Relaxed structures: In7P4As3

The amount of Hg in In7P4As3 was varied, by putting it in place of one In atom (site 3 of 7) in cells of 42, 28 and 14 atoms. In each cell the atoms and the lattice relaxed.

In7P4As3 (Cm), relaxed in HSE06:
{"group": "Cm", "cell": {"a": 18.462, "b": 4.234, "c": 10.371, "beta": 111.99}, "sites": [["As", "2a", 0.1418, 0, 0.1812], ["As", "2a", 0.214, 0.5, 0.8934], ["As", "2a", 0.2861, 0, 0.6048], ["In", "2a", 0.0682, 0.5, 0.713], ["In", "2a", 0.1388, 0, 0.4328], ["In", "2a", 0.2175, 0.5, 0.1493], ["In", "2a", 0.2893, 0, 0.8605], ["In", "2a", 0.3597, 0.5, 0.5661], ["In", "2a", 0.4292, 0, 0.2835], ["In", "2a", 0.4975, 0.5, 0.9951], ["P", "2a", 0.0689, 0.5, 0.4663], ["P", "2a", 0.3599, 0.5, 0.3193], ["P", "2a", 0.43, 0, 0.0361], ["P", "2a", 0.499, 0.5, 0.7487]]}

Hg substituting for In (site 3 of 7) in In7P4As3 (Cm), 4.76% Hg, relaxed in r2SCAN:
42
Lattice="3.8926 0 -9.6114 -9.244 -6.3419 0.0004 -9.244 6.3419 0.0004" pbc="T T T"
In -5.359 -2.114 -9.571
In -14.567 -0.002 -9.579
In -5.323 2.115 -9.579
As -0.489 -2.114 -8.585
As -9.735 -0.006 -8.573
As -0.491 2.12 -8.574
In -2.008 0.004 -8.266
In -11.252 2.11 -8.266
In -11.274 -2.114 -8.242
P -6.32 -2.114 -7.186
P -15.558 -0.001 -7.212
P -6.314 2.115 -7.212
In -7.732 4.228 -6.858
In -7.738 -4.234 -6.837
In -7.738 0.006 -6.837
As -12.154 -2.114 -5.782
As -2.942 0.006 -5.805
As -12.185 2.108 -5.805
In -13.694 -0.028 -5.452
In -4.45 2.142 -5.452
In -4.457 -2.114 -5.433
P -8.691 -4.243 -4.479
P -8.691 0.015 -4.479
P -8.708 4.228 -4.485
Hg -10.045 -2.114 -4.181
In -0.875 0.013 -4.161
In -10.119 2.101 -4.161
P -5.416 -2.114 -3.06
P -14.636 -0.005 -3.065
P -5.392 2.119 -3.066
In -6.838 -4.241 -2.733
In -6.838 0.013 -2.733
In -6.825 4.228 -2.738
As -11.143 -2.114 -1.77
As -1.924 0.009 -1.745
As -11.168 2.105 -1.744
In -3.441 -2.114 -1.433
In -12.673 -0.033 -1.416
In -3.429 2.147 -1.417
P -7.807 4.228 -0.364
P -7.814 -4.222 -0.348
P -7.814 -0.006 -0.348

Hg substituting for In (site 3 of 7) in In7P4As3 (Cm), 4.76% Hg, relaxed in PBEsol:
42
Lattice="3.8762 0 -9.5646 -9.2032 -6.3114 0.0012 -9.2032 6.3114 0.0012" pbc="T T T"
In -5.337 -2.104 -9.523
In -14.502 -0.001 -9.531
In -5.298 2.105 -9.532
As -0.486 -2.104 -8.543
As -9.691 -0.008 -8.529
As -0.488 2.112 -8.53
In -11.231 -2.104 -8.199
In -2.003 0.005 -8.227
In -11.206 2.099 -8.226
P -6.291 -2.104 -7.15
P -15.487 -0.002 -7.175
P -6.284 2.106 -7.176
In -7.7 -4.215 -6.802
In -7.7 0.007 -6.802
In -7.695 4.208 -6.824
As -2.929 0.007 -5.774
As -12.132 2.097 -5.773
As -12.088 -2.104 -5.739
In -4.44 -2.104 -5.402
In -13.636 -0.031 -5.421
In -4.432 2.135 -5.422
P -8.654 -4.215 -4.457
P -8.654 0.007 -4.457
P -8.667 4.208 -4.464
Hg -9.989 -2.104 -4.162
In -0.865 0.013 -4.143
In -10.069 2.091 -4.142
P -5.397 -2.104 -3.042
P -14.574 -0.005 -3.047
P -5.371 2.108 -3.048
In -6.809 -4.222 -2.718
In -6.81 0.014 -2.718
In -6.795 4.208 -2.724
As -11.086 -2.104 -1.777
As -1.916 0.01 -1.738
As -11.119 2.094 -1.737
In -3.427 -2.104 -1.429
In -12.618 -0.036 -1.409
In -3.415 2.14 -1.41
P -7.775 4.208 -0.363
P -7.783 -4.201 -0.347
P -7.783 -0.007 -0.347

Hg substituting for In (site 3 of 7) in In7P4As3 (Cm), 4.76% Hg, relaxed in HSE06:
42
Lattice="3.8849 0 -9.6071 -9.2377 -6.3456 -0.0045 -9.2377 6.3456 -0.0045" pbc="T T T"
In -5.354 -2.115 -9.571
In -14.564 0 -9.581
In -5.327 2.116 -9.576
As -0.49 -2.115 -8.584
As -9.73 -0.006 -8.576
As -0.493 2.121 -8.572
In -2.013 0.002 -8.268
In -11.251 2.113 -8.272
In -11.269 -2.115 -8.249
P -6.321 -2.115 -7.188
P -15.553 0 -7.214
P -6.315 2.115 -7.21
In -7.729 4.23 -6.856
In -7.737 -4.236 -6.835
In -7.737 0.005 -6.835
As -12.152 -2.115 -5.785
As -2.939 0.005 -5.806
As -12.177 2.11 -5.811
In -13.686 -0.025 -5.459
In -4.448 2.141 -5.455
In -4.454 -2.115 -5.439
P -8.692 -4.245 -4.477
P -8.692 0.015 -4.477
P -8.702 4.23 -4.485
Hg -10.044 -2.115 -4.184
In -0.871 0.01 -4.162
In -10.109 2.105 -4.167
P -5.415 -2.115 -3.067
P -14.63 -0.005 -3.074
P -5.393 2.12 -3.069
In -6.834 -4.243 -2.74
In -6.834 0.013 -2.74
In -6.82 4.23 -2.739
As -11.144 -2.115 -1.766
As -1.923 0.006 -1.744
As -11.161 2.109 -1.749
In -3.443 -2.115 -1.438
In -12.668 -0.026 -1.43
In -3.43 2.142 -1.426
P -7.808 -4.226 -0.355
P -7.808 -0.004 -0.355
P -7.804 4.23 -0.363

Hg substituting for In (site 3 of 7) in In7P4As3 (Cm), 7.14% Hg, relaxed in r2SCAN:
28
Lattice="-0.0021 -8.4632 0.0087 -9.2651 -2.118 -0.0042 3.8932 -4.2208 -9.5743" pbc="T T T"
In -5.365 -6.339 -9.569
In -5.353 -10.568 -9.534
As -0.505 -10.566 -8.532
As -0.501 -6.348 -8.535
In -2.027 -12.69 -8.229
In -2.045 -8.456 -8.208
P 2.912 -8.457 -7.164
P -6.335 -6.334 -7.188
In 1.5 -10.578 -6.805
In 1.508 -6.326 -6.811
As -2.954 -4.226 -5.777
As -2.932 -8.465 -5.738
In -4.472 -10.557 -5.428
In -4.46 -6.365 -5.44
P 0.545 -6.327 -4.452
P 0.539 -10.585 -4.443
Hg -0.795 -8.454 -4.172
In -0.869 -4.226 -4.151
P -5.433 -10.58 -3.048
P -5.4 -6.346 -3.049
In -6.849 -8.449 -2.73
In -6.846 -4.244 -2.735
As -1.931 -8.468 -1.755
As -1.931 -4.226 -1.732
In -3.434 -6.361 -1.417
In -3.456 -2.1 -1.427
P -7.832 -4.233 -0.352
P -7.834 -8.465 -0.349

Hg substituting for In (site 3 of 7) in In7P4As3 (Cm), 7.14% Hg, relaxed in PBEsol:
28
Lattice="-0.0016 -8.4233 0.005 -9.2231 -2.1076 -0.0026 3.8783 -4.2052 -9.5297" pbc="T T T"
In -5.326 -10.522 -9.489
In -5.34 -6.313 -9.523
As -0.5 -10.519 -8.492
As -0.496 -6.323 -8.494
In -2.019 -12.634 -8.194
In -2.041 -8.42 -8.169
P -6.301 -6.309 -7.154
P 2.902 -8.42 -7.134
In 1.501 -10.533 -6.775
In 1.507 -6.3 -6.779
As -2.905 -8.427 -5.7
As -2.939 -4.208 -5.746
In -4.451 -10.507 -5.403
In -4.438 -6.34 -5.412
P 0.535 -10.529 -4.428
P 0.54 -6.308 -4.434
Hg -0.783 -8.417 -4.151
In -0.854 -4.208 -4.136
P -5.411 -10.531 -3.035
P -5.377 -6.316 -3.034
In -6.817 -8.409 -2.719
In -6.815 -4.226 -2.722
As -1.917 -8.428 -1.765
As -1.922 -4.206 -1.729
In -3.419 -6.333 -1.411
In -3.442 -2.089 -1.421
P -7.801 -8.425 -0.351
P -7.799 -4.212 -0.353

Hg substituting for In (site 3 of 7) in In7P4As3 (Cm), 7.14% Hg, relaxed in HSE06:
28
Lattice="-0.0079 -8.4588 0.0146 -9.2508 -2.1234 -0.0005 3.8859 -4.2092 -9.5816" pbc="T T T"
In -5.358 -6.331 -9.563
In -5.347 -10.56 -9.532
As -0.507 -10.556 -8.537
As -0.501 -6.341 -8.542
In -2.026 -12.677 -8.229
In -2.046 -8.444 -8.215
P 2.904 -8.446 -7.168
P -6.324 -6.331 -7.187
In 1.491 -10.564 -6.8
In 1.504 -6.315 -6.81
As -2.933 -8.461 -5.75
As -2.946 -4.224 -5.783
In -4.472 -10.552 -5.423
In -4.456 -6.357 -5.434
P 0.541 -6.325 -4.456
P 0.531 -10.574 -4.443
Hg -0.819 -8.443 -4.16
In -0.865 -4.221 -4.149
P -5.428 -10.578 -3.044
P -5.396 -6.347 -3.049
In -6.845 -8.449 -2.724
In -6.841 -4.242 -2.732
As -1.929 -8.466 -1.748
As -1.929 -4.227 -1.732
In -3.434 -6.358 -1.413
In -3.449 -2.099 -1.423
P -7.822 -4.238 -0.351
P -7.824 -8.468 -0.342

Hg substituting for In (site 3 of 7) in In7P4As3 (Cm), 14.3% Hg, relaxed in r2SCAN:
14
Lattice="0.0048 -4.2209 0.0055 9.2395 2.0999 -0.006 -3.8947 -0.0081 9.6139" pbc="T T T"
In -0.004 -0.003 0.02
As 4.85 -0.003 1.042
In 3.313 -2.114 1.373
P -0.965 -4.219 2.409
In 6.852 -0.01 2.775
As 2.432 -2.111 3.841
In 0.904 -0.004 4.159
P 5.898 -0.014 5.134
Hg 4.556 -2.129 5.433
P -0.047 -0.01 6.545
In -1.479 -2.123 6.877
As 3.427 -2.125 7.837
In 1.914 -0.016 8.196
P -2.469 -2.12 9.256

Hg substituting for In (site 3 of 7) in In7P4As3 (Cm), 14.3% Hg, relaxed in PBEsol:
14
Lattice="0.0035 -4.1955 0.0044 9.2009 2.09 -0.0049 -3.8776 -0.0068 9.5674" pbc="T T T"
In -0.008 -0.002 0.021
As 4.831 -0.002 1.039
In 3.289 -2.1 1.365
P -0.961 -4.195 2.397
In 6.824 -0.008 2.768
As 2.434 -2.099 3.834
In 0.898 -0.003 4.138
P 5.865 -0.011 5.113
Hg 4.544 -2.111 5.404
P -0.047 -0.008 6.513
In -1.475 -2.107 6.841
As 3.419 -2.109 7.784
In 1.903 -0.012 8.156
P -2.461 -2.106 9.208

Hg substituting for In (site 3 of 7) in In7P4As3 (Cm), 14.3% Hg, relaxed in HSE06:
14
Lattice="-0.0017 -4.2209 -0.0046 9.2524 2.1141 -0.0051 -3.9031 0.0089 9.599" pbc="T T T"
In 0.006 0.001 0.018
As 4.851 0.002 1.041
In 3.322 -2.108 1.362
P -0.972 0 2.394
In 6.866 0.003 2.763
As 2.42 -2.108 3.826
In 0.9 0.004 4.151
P 5.908 0.008 5.12
Hg 4.534 -2.102 5.419
P -0.051 0.009 6.535
In -1.481 -2.101 6.863
As 3.419 -2.099 7.822
In 1.913 0.011 8.183
P -2.477 -2.101 9.238
